Relaxed structures: BaAu3Si

In BaAu3Si, one Au atom in 15 (9-fold site) was replaced by Li, Zn or Pt. All runs used one cell of 25 atoms, in which the atoms and the lattice relaxed.

BaAu3Si (I4mm), relaxed in HSE06:
{"group": "I4mm", "cell": {"a": 4.711, "c": 10.245}, "sites": [["Au", "2a", 0, 0, 0.5881], ["Au", "4b", 0, 0.5, 0.2615], ["Ba", "2a", 0, 0, 0.9997], ["Si", "2a", 0, 0, 0.3462]]}

BaAu3Si (I4mm), relaxed in HISS:
{"group": "I4mm", "cell": {"a": 4.715, "c": 10.198}, "sites": [["Au", "2a", 0, 0, 0.5877], ["Au", "4b", 0, 0.5, 0.2621], ["Ba", "2a", 0, 0, 0], ["Si", "2a", 0, 0, 0.3452]]}

Li substituting for Au (9-fold site) in BaAu3Si (I4mm), 1 in 15, relaxed in r2SCAN:
{"group": "I4", "cell": {"a": 10.408, "c": 10.564}, "sites": [["Au", "4b", 0, 0.5, 0.2428], ["Au", "8c", 0.0938, 0.2977, 0.9263], ["Au", "8c", 0.1093, 0.8029, 0.741], ["Au", "8c", 0.1169, 0.7716, 0.2409], ["Ba", "2a", 0, 0, 0.0006], ["Ba", "8c", 0.0904, 0.2951, 0.4983], ["Li", "2a", 0, 0, 0.3108], ["Si", "2a", 0, 0, 0.6561], ["Si", "8c", 0.0944, 0.2944, 0.1588]]}

Li substituting for Au (9-fold site) in BaAu3Si (I4mm), 1 in 15, relaxed in PBEsol:
{"group": "I4", "cell": {"a": 10.266, "c": 10.472}, "sites": [["Au", "4b", 0, 0.5, 0.2465], ["Au", "8c", 0.0905, 0.2969, 0.9244], ["Au", "8c", 0.1078, 0.8026, 0.7444], ["Au", "8c", 0.1173, 0.7695, 0.2405], ["Ba", "2a", 0, 0, 0.0018], ["Ba", "8c", 0.0898, 0.2933, 0.498], ["Li", "2a", 0, 0, 0.3124], ["Si", "2a", 0, 0, 0.6531], ["Si", "8c", 0.0953, 0.2948, 0.1563]]}

Li substituting for Au (9-fold site) in BaAu3Si (I4mm), 1 in 15, relaxed in HSE06:
{"group": "I4", "cell": {"a": 10.439, "c": 10.554}, "sites": [["Au", "4b", 0, 0.5, 0.2425], ["Au", "8c", 0.0939, 0.2974, 0.9261], ["Au", "8c", 0.1082, 0.8026, 0.7411], ["Au", "8c", 0.1166, 0.7718, 0.2399], ["Ba", "2a", 0, 0, 0.0019], ["Ba", "8c", 0.0902, 0.2948, 0.4983], ["Li", "2a", 0, 0, 0.3113], ["Si", "2a", 0, 0, 0.6565], ["Si", "8c", 0.0949, 0.2948, 0.1596]]}

Li substituting for Au (9-fold site) in BaAu3Si (I4mm), 1 in 15, relaxed in HISS:
{"group": "I4", "cell": {"a": 10.41, "c": 10.578}, "sites": [["Au", "4b", 0, 0.5, 0.2423], ["Au", "8c", 0.0939, 0.297, 0.9276], ["Au", "8c", 0.1083, 0.8028, 0.741], ["Au", "8c", 0.1175, 0.769, 0.2394], ["Ba", "2a", 0, 0, 0.0019], ["Ba", "8c", 0.0899, 0.2943, 0.4978], ["Li", "2a", 0, 0, 0.3068], ["Si", "2a", 0, 0, 0.657], ["Si", "8c", 0.0951, 0.294, 0.1603]]}

Zn substituting for Au (9-fold site) in BaAu3Si (I4mm), 1 in 15, relaxed in r2SCAN:
{"group": "I4", "cell": {"a": 10.527, "c": 10.183}, "sites": [["Au", "4b", 0, 0.5, 0.2375], ["Au", "8c", 0.0895, 0.8184, 0.2473], ["Au", "8c", 0.0984, 0.7984, 0.7347], ["Au", "8c", 0.1051, 0.3017, 0.9087], ["Ba", "2a", 0, 0, 0.9904], ["Ba", "8c", 0.1048, 0.3068, 0.5043], ["Si", "2a", 0, 0, 0.6507], ["Si", "8c", 0.1003, 0.2983, 0.1533], ["Zn", "2a", 0, 0, 0.4051]]}

Zn substituting for Au (9-fold site) in BaAu3Si (I4mm), 1 in 15, relaxed in PBEsol:
{"group": "I4", "cell": {"a": 10.396, "c": 10.075}, "sites": [["Au", "4b", 0, 0.5, 0.2396], ["Au", "8c", 0.0908, 0.8159, 0.2481], ["Au", "8c", 0.0975, 0.798, 0.7378], ["Au", "8c", 0.1057, 0.3015, 0.9063], ["Ba", "2a", 0, 0, 0.9923], ["Ba", "8c", 0.1044, 0.3064, 0.5042], ["Si", "2a", 0, 0, 0.6503], ["Si", "8c", 0.1005, 0.2983, 0.1508], ["Zn", "2a", 0, 0, 0.4045]]}

Zn substituting for Au (9-fold site) in BaAu3Si (I4mm), 1 in 15, relaxed in HSE06:
{"group": "I4", "cell": {"a": 10.558, "c": 10.185}, "sites": [["Au", "4b", 0, 0.5, 0.2371], ["Au", "8c", 0.0908, 0.8162, 0.2458], ["Au", "8c", 0.0984, 0.7986, 0.735], ["Au", "8c", 0.1051, 0.3017, 0.9088], ["Ba", "2a", 0, 0, 0.9918], ["Ba", "8c", 0.1046, 0.3068, 0.5041], ["Si", "2a", 0, 0, 0.6529], ["Si", "8c", 0.1005, 0.2989, 0.1542], ["Zn", "2a", 0, 0, 0.4039]]}

Zn substituting for Au (9-fold site) in BaAu3Si (I4mm), 1 in 15, relaxed in HISS:
{"group": "I4", "cell": {"a": 10.545, "c": 10.171}, "sites": [["Au", "4b", 0, 0.5, 0.2366], ["Au", "8c", 0.0898, 0.8177, 0.2456], ["Au", "8c", 0.0983, 0.7987, 0.7343], ["Au", "8c", 0.1054, 0.3018, 0.9092], ["Ba", "2a", 0, 0, 0.9908], ["Ba", "8c", 0.1049, 0.3071, 0.504], ["Si", "2a", 0, 0, 0.653], ["Si", "8c", 0.1007, 0.2989, 0.1548], ["Zn", "2a", 0, 0, 0.4063]]}

Pt substituting for Au (9-fold site) in BaAu3Si (I4mm), 1 in 15, relaxed in r2SCAN:
{"group": "I4", "cell": {"a": 10.482, "c": 10.235}, "sites": [["Au", "4b", 0, 0.5, 0.2375], ["Au", "8c", 0.0895, 0.8184, 0.2404], ["Au", "8c", 0.0986, 0.7989, 0.7402], ["Au", "8c", 0.1028, 0.3022, 0.9092], ["Ba", "2a", 0, 0, 0.9893], ["Ba", "8c", 0.1018, 0.2982, 0.5008], ["Pt", "2a", 0, 0, 0.4308], ["Si", "2a", 0, 0, 0.6529], ["Si", "8c", 0.1004, 0.3004, 0.1511]]}

Pt substituting for Au (9-fold site) in BaAu3Si (I4mm), 1 in 15, relaxed in PBEsol:
{"group": "I4", "cell": {"a": 10.343, "c": 10.14}, "sites": [["Au", "4b", 0, 0.5, 0.2392], ["Au", "8c", 0.0907, 0.8161, 0.2432], ["Au", "8c", 0.0978, 0.7981, 0.7424], ["Au", "8c", 0.1042, 0.3027, 0.9066], ["Ba", "2a", 0, 0, 0.991], ["Ba", "8c", 0.1018, 0.2981, 0.5007], ["Pt", "2a", 0, 0, 0.4282], ["Si", "2a", 0, 0, 0.6521], ["Si", "8c", 0.1004, 0.3, 0.1483]]}

Pt substituting for Au (9-fold site) in BaAu3Si (I4mm), 1 in 15, relaxed in HSE06:
{"group": "I4", "cell": {"a": 10.505, "c": 10.229}, "sites": [["Au", "4b", 0, 0.5, 0.2365], ["Au", "8c", 0.0894, 0.8182, 0.2403], ["Au", "8c", 0.0982, 0.799, 0.74], ["Au", "8c", 0.1029, 0.3023, 0.9089], ["Ba", "2a", 0, 0, 0.9897], ["Ba", "8c", 0.1019, 0.2977, 0.5002], ["Pt", "2a", 0, 0, 0.4325], ["Si", "2a", 0, 0, 0.6547], ["Si", "8c", 0.1007, 0.3004, 0.1518]]}

Pt substituting for Au (9-fold site) in BaAu3Si (I4mm), 1 in 15, relaxed in HISS:
{"group": "I4", "cell": {"a": 10.507, "c": 10.193}, "sites": [["Au", "4b", 0, 0.5, 0.2357], ["Au", "8c", 0.0889, 0.8187, 0.2395], ["Au", "8c", 0.0982, 0.7991, 0.7395], ["Au", "8c", 0.1027, 0.3022, 0.9093], ["Ba", "2a", 0, 0, 0.9895], ["Ba", "8c", 0.102, 0.2978, 0.4999], ["Pt", "2a", 0, 0, 0.4339], ["Si", "2a", 0, 0, 0.6562], ["Si", "8c", 0.101, 0.3005, 0.1526]]}
